Computed properties of Ti4SSe6Te (P3m1)

This crystal was built from Hf4SSe6Te (P3m1; itself made from HfSe2 by substitution) by replacing Hf by Ti.

Method
We optimised the atoms and lattice with plane-wave PBE+D3(BJ) in VASP, keeping the symmetry. We then ran r2SCAN (GPAW) on the result.

Computing times, on virtual CPUs of a shared server
Method | k-points | One run
PBE+D3(BJ) (VASP) | 10×10×2 | not given
r2SCAN (GPAW) | 10×10×2 | 29 min on 8 CPUs
One run is the wall time to compute the 12-atom cell from scratch, at fixed geometry with those k-points, plus any analysis of its bands, orbitals and charges, which differs between methods.

The density of states is a broadened average over interpolated bands, and can be 20% or more from the value at the Fermi level itself. The formation energy's elemental references include the S8 molecule.

Structure
The crystal is trigonal (P3m1). Its primitive cell in fractional coordinates:
a, b, c = 3.489, 3.489, 23.685 Å; α, β, γ = 90°, 90°, 120°
S 0.3333 0.6667 0.315
Se 0.6667 0.3333 0.1914
Se 0.3333 0.6667 0.0745
Se 0.6667 0.3333 0.4304
Se 0.6667 0.3333 0.6776
Se 0.3333 0.6667 0.5613
Se 0.3333 0.6667 0.8087
Te 0.6667 0.3333 0.9319
Ti 0 0 0.0114
Ti 0 0 0.2588
Ti 0 0 0.4958
Ti 0 0 0.7431

Properties
Method | Formation energy (eV/atom) | Volume per atom (Å³) | Density of states within 0.4 eV of E_F (states/eV per atom)
PBE+D3(BJ) | −1.104 | 20.81 | 0.37
r2SCAN | n/a | n/a | 0.29

It has no band gap in PBE+D3(BJ), and the states at the Fermi level are mainly Ti d. Local-orbital rev-vdW-DF2 in the program CP2K disagrees on the volume per atom, giving 22.39 Å³.